Relaxed structures: CaTiIr2Ge

In CaTiIr2Ge, every Ir atom was replaced by Cu, Pt or Au. Each began in the structure of CaTiIr2Ge, and the atoms and the lattice relaxed within its symmetry.

CaTiIr2Ge (I-4m2), relaxed in LDA (VASP):
{"group": "I-4m2", "cell": {"a": 3.99, "c": 11.183}, "sites": [["Ca", "2a", 0, 0, 0], ["Ge", "2d", 0, 0.5, 0.75], ["Ir", "4e", 0, 0, 0.3856], ["Ti", "2c", 0, 0.5, 0.25]]}

CaTiIr2Ge (I-4m2), relaxed in optPBE-vdW (VASP):
{"group": "I-4m2", "cell": {"a": 4.079, "c": 11.398}, "sites": [["Ca", "2a", 0, 0, 0], ["Ge", "2d", 0, 0.5, 0.75], ["Ir", "4e", 0, 0, 0.3854], ["Ti", "2c", 0, 0.5, 0.25]]}

CaTiIr2Ge (I-4m2), relaxed in revTPSS (VASP):
{"group": "I-4m2", "cell": {"a": 4.026, "c": 11.272}, "sites": [["Ca", "2a", 0, 0, 0], ["Ge", "2d", 0, 0.5, 0.75], ["Ir", "4e", 0, 0, 0.386], ["Ti", "2c", 0, 0.5, 0.25]]}

CaTiIr2Ge (I-4m2), relaxed in HSE06 (our DFT code):
{"group": "I-4m2", "cell": {"a": 4.03, "c": 11.312}, "sites": [["Ca", "2a", 0, 0, 0], ["Ge", "2d", 0, 0.5, 0.75], ["Ir", "4e", 0, 0, 0.3848], ["Ti", "2c", 0, 0.5, 0.25]]}

CaTiIr2Ge (I-4m2), relaxed in HISS (our DFT code):
{"group": "I-4m2", "cell": {"a": 4.015, "c": 11.297}, "sites": [["Ca", "2a", 0, 0, 0], ["Ge", "2d", 0, 0.5, 0.75], ["Ir", "4e", 0, 0, 0.3854], ["Ti", "2c", 0, 0.5, 0.25]]}

CaTiIr2Ge (I-4m2), relaxed in optB88-vdW (CP2K):
{"group": "I-4m2", "cell": {"a": 4.077, "c": 11.35}, "sites": [["Ca", "2a", 0, 0, 0], ["Ge", "2d", 0, 0.5, 0.75], ["Ir", "4e", 0, 0, 0.3859], ["Ti", "2c", 0, 0.5, 0.25]]}

CaTiCu2Ge (I-4m2), relaxed in PBEsol (our DFT code):
{"group": "I-4m2", "cell": {"a": 3.843, "c": 11.607}, "sites": [["Ca", "2a", 0, 0, 0], ["Cu", "4e", 0, 0, 0.3949], ["Ge", "2d", 0, 0.5, 0.75], ["Ti", "2c", 0, 0.5, 0.25]]}

CaTiCu2Ge (I-4m2), relaxed in LDA (VASP):
{"group": "I-4m2", "cell": {"a": 3.8, "c": 11.472}, "sites": [["Ca", "2a", 0, 0, 0], ["Cu", "4e", 0, 0, 0.3953], ["Ge", "2d", 0, 0.5, 0.75], ["Ti", "2c", 0, 0.5, 0.25]]}

CaTiCu2Ge (I-4m2), relaxed in optPBE-vdW (VASP):
{"group": "I-4m2", "cell": {"a": 3.881, "c": 12.015}, "sites": [["Ca", "2a", 0, 0, 0], ["Cu", "4e", 0, 0, 0.3964], ["Ge", "2d", 0, 0.5, 0.75], ["Ti", "2c", 0, 0.5, 0.25]]}

CaTiCu2Ge (I-4m2), relaxed in revTPSS (VASP):
{"group": "I-4m2", "cell": {"a": 3.834, "c": 11.688}, "sites": [["Ca", "2a", 0, 0, 0], ["Cu", "4e", 0, 0, 0.3957], ["Ge", "2d", 0, 0.5, 0.75], ["Ti", "2c", 0, 0.5, 0.25]]}

CaTiCu2Ge (I-4m2), relaxed in HSE06 (our DFT code):
{"group": "I-4m2", "cell": {"a": 3.826, "c": 12.222}, "sites": [["Ca", "2a", 0, 0, 0], ["Cu", "4e", 0, 0, 0.396], ["Ge", "2d", 0, 0.5, 0.75], ["Ti", "2c", 0, 0.5, 0.25]]}

CaTiCu2Ge (I-4m2), relaxed in HISS (our DFT code):
{"group": "I-4m2", "cell": {"a": 3.81, "c": 12.274}, "sites": [["Ca", "2a", 0, 0, 0], ["Cu", "4e", 0, 0, 0.396], ["Ge", "2d", 0, 0.5, 0.75], ["Ti", "2c", 0, 0.5, 0.25]]}

CaTiCu2Ge (I-4m2), relaxed in optB88-vdW (CP2K):
{"group": "I-4m2", "cell": {"a": 3.882, "c": 11.996}, "sites": [["Ca", "2a", 0, 0, 0], ["Cu", "4e", 0, 0, 0.3965], ["Ge", "2d", 0, 0.5, 0.75], ["Ti", "2c", 0, 0.5, 0.25]]}

CaTiPt2Ge (I-4m2), relaxed in PBEsol (our DFT code):
{"group": "I-4m2", "cell": {"a": 4.021, "c": 11.531}, "sites": [["Ca", "2a", 0, 0, 0], ["Ge", "2d", 0, 0.5, 0.75], ["Pt", "4e", 0, 0, 0.3877], ["Ti", "2c", 0, 0.5, 0.25]]}

CaTiPt2Ge (I-4m2), relaxed in LDA (VASP):
{"group": "I-4m2", "cell": {"a": 3.983, "c": 11.478}, "sites": [["Ca", "2a", 0, 0, 0], ["Ge", "2d", 0, 0.5, 0.75], ["Pt", "4e", 0, 0, 0.388], ["Ti", "2c", 0, 0.5, 0.25]]}

CaTiPt2Ge (I-4m2), relaxed in optPBE-vdW (VASP):
{"group": "I-4m2", "cell": {"a": 4.056, "c": 11.841}, "sites": [["Ca", "2a", 0, 0, 0], ["Ge", "2d", 0, 0.5, 0.75], ["Pt", "4e", 0, 0, 0.3885], ["Ti", "2c", 0, 0.5, 0.25]]}

CaTiPt2Ge (I-4m2), relaxed in revTPSS (VASP):
{"group": "I-4m2", "cell": {"a": 4.01, "c": 11.65}, "sites": [["Ca", "2a", 0, 0, 0], ["Ge", "2d", 0, 0.5, 0.75], ["Pt", "4e", 0, 0, 0.3886], ["Ti", "2c", 0, 0.5, 0.25]]}

CaTiPt2Ge (I-4m2), relaxed in HSE06 (our DFT code):
{"group": "I-4m2", "cell": {"a": 4.043, "c": 11.591}, "sites": [["Ca", "2a", 0, 0, 0], ["Ge", "2d", 0, 0.5, 0.75], ["Pt", "4e", 0, 0, 0.3869], ["Ti", "2c", 0, 0.5, 0.25]]}

CaTiPt2Ge (I-4m2), relaxed in HISS (our DFT code):
{"group": "I-4m2", "cell": {"a": 4.025, "c": 11.599}, "sites": [["Ca", "2a", 0, 0, 0], ["Ge", "2d", 0, 0.5, 0.75], ["Pt", "4e", 0, 0, 0.387], ["Ti", "2c", 0, 0.5, 0.25]]}

CaTiPt2Ge (I-4m2), relaxed in optB88-vdW (CP2K):
{"group": "I-4m2", "cell": {"a": 4.062, "c": 11.796}, "sites": [["Ca", "2a", 0, 0, 0], ["Ge", "2d", 0, 0.5, 0.75], ["Pt", "4e", 0, 0, 0.3884], ["Ti", "2c", 0, 0.5, 0.25]]}

CaTiAu2Ge (I-4m2), unstable to distortion according to a learned potential, relaxed in PBEsol (our DFT code):
{"group": "I-4m2", "cell": {"a": 3.853, "c": 13.264}, "sites": [["Au", "4e", 0, 0, 0.3969], ["Ca", "2a", 0, 0, 0], ["Ge", "2d", 0, 0.5, 0.75], ["Ti", "2c", 0, 0.5, 0.25]]}

CaTiAu2Ge (I-4m2), unstable to distortion according to a learned potential, relaxed in LDA (VASP):
{"group": "I-4m2", "cell": {"a": 3.805, "c": 13.202}, "sites": [["Au", "4e", 0, 0, 0.3973], ["Ca", "2a", 0, 0, 0], ["Ge", "2d", 0, 0.5, 0.75], ["Ti", "2c", 0, 0.5, 0.25]]}

CaTiAu2Ge (I-4m2), unstable to distortion according to a learned potential, relaxed in optPBE-vdW (VASP):
{"group": "I-4m2", "cell": {"a": 3.806, "c": 14.354}, "sites": [["Au", "4e", 0, 0, 0.3996], ["Ca", "2a", 0, 0, 0], ["Ge", "2d", 0, 0.5, 0.75], ["Ti", "2c", 0, 0.5, 0.25]]}

CaTiAu2Ge (I-4m2), unstable to distortion according to a learned potential, relaxed in revTPSS (VASP):
{"group": "I-4m2", "cell": {"a": 3.839, "c": 13.437}, "sites": [["Au", "4e", 0, 0, 0.3976], ["Ca", "2a", 0, 0, 0], ["Ge", "2d", 0, 0.5, 0.75], ["Ti", "2c", 0, 0.5, 0.25]]}

CaTiAu2Ge (I-4m2), unstable to distortion according to a learned potential, relaxed in HSE06 (our DFT code):
{"group": "I-4m2", "cell": {"a": 3.839, "c": 13.72}, "sites": [["Au", "4e", 0, 0, 0.3977], ["Ca", "2a", 0, 0, 0], ["Ge", "2d", 0, 0.5, 0.75], ["Ti", "2c", 0, 0.5, 0.25]]}

CaTiAu2Ge (I-4m2), unstable to distortion according to a learned potential, relaxed in HISS (our DFT code):
{"group": "I-4m2", "cell": {"a": 3.815, "c": 13.825}, "sites": [["Au", "4e", 0, 0, 0.3981], ["Ca", "2a", 0, 0, 0], ["Ge", "2d", 0, 0.5, 0.75], ["Ti", "2c", 0, 0.5, 0.25]]}

CaTiAu2Ge (I-4m2), unstable to distortion according to a learned potential, relaxed in optB88-vdW (CP2K):
{"group": "I-4m2", "cell": {"a": 3.826, "c": 14.096}, "sites": [["Au", "4e", 0, 0, 0.3998], ["Ca", "2a", 0, 0, 0], ["Ge", "2d", 0, 0.5, 0.75], ["Ti", "2c", 0, 0.5, 0.25]]}

CaTiCu2Ge (I-4m2), held on the lattice of CaTiIr2Ge, relaxed in r2SCAN (our DFT code):
{"group": "I-4m2", "cell": {"a": 4.051, "c": 11.258}, "sites": [["Ca", "2a", 0, 0, 0], ["Cu", "4e", 0, 0, 0.3904], ["Ge", "2d", 0, 0.5, 0.75], ["Ti", "2c", 0, 0.5, 0.25]]}

CaTiCu2Ge (I-4m2), held on the lattice of CaTiIr2Ge, relaxed in PBEsol (our DFT code):
{"group": "I-4m2", "cell": {"a": 4.025, "c": 11.214}, "sites": [["Ca", "2a", 0, 0, 0], ["Cu", "4e", 0, 0, 0.3908], ["Ge", "2d", 0, 0.5, 0.75], ["Ti", "2c", 0, 0.5, 0.25]]}

CaTiCu2Ge (I-4m2), held on the lattice of CaTiIr2Ge, relaxed in LDA (VASP):
{"group": "I-4m2", "cell": {"a": 3.989, "c": 11.183}, "sites": [["Ca", "2a", 0, 0, 0], ["Cu", "4e", 0, 0, 0.3911], ["Ge", "2d", 0, 0.5, 0.75], ["Ti", "2c", 0, 0.5, 0.25]]}

CaTiCu2Ge (I-4m2), held on the lattice of CaTiIr2Ge, relaxed in optPBE-vdW (VASP):
{"group": "I-4m2", "cell": {"a": 4.079, "c": 11.398}, "sites": [["Ca", "2a", 0, 0, 0], ["Cu", "4e", 0, 0, 0.3919], ["Ge", "2d", 0, 0.5, 0.75], ["Ti", "2c", 0, 0.5, 0.25]]}

CaTiCu2Ge (I-4m2), held on the lattice of CaTiIr2Ge, relaxed in revTPSS (VASP):
{"group": "I-4m2", "cell": {"a": 4.026, "c": 11.272}, "sites": [["Ca", "2a", 0, 0, 0], ["Cu", "4e", 0, 0, 0.3916], ["Ge", "2d", 0, 0.5, 0.75], ["Ti", "2c", 0, 0.5, 0.25]]}

CaTiCu2Ge (I-4m2), held on the lattice of CaTiIr2Ge, relaxed in HSE06 (our DFT code):
{"group": "I-4m2", "cell": {"a": 4.031, "c": 11.311}, "sites": [["Ca", "2a", 0, 0, 0], ["Cu", "4e", 0, 0, 0.391], ["Ge", "2d", 0, 0.5, 0.75], ["Ti", "2c", 0, 0.5, 0.25]]}

CaTiCu2Ge (I-4m2), held on the lattice of CaTiIr2Ge, relaxed in HISS (our DFT code):
{"group": "I-4m2", "cell": {"a": 4.015, "c": 11.298}, "sites": [["Ca", "2a", 0, 0, 0], ["Cu", "4e", 0, 0, 0.3911], ["Ge", "2d", 0, 0.5, 0.75], ["Ti", "2c", 0, 0.5, 0.25]]}

CaTiCu2Ge (I-4m2), held on the lattice of CaTiIr2Ge, relaxed in optB88-vdW (CP2K):
{"group": "I-4m2", "cell": {"a": 4.077, "c": 11.35}, "sites": [["Ca", "2a", 0, 0, 0], ["Cu", "4e", 0, 0, 0.3916], ["Ge", "2d", 0, 0.5, 0.75], ["Ti", "2c", 0, 0.5, 0.25]]}
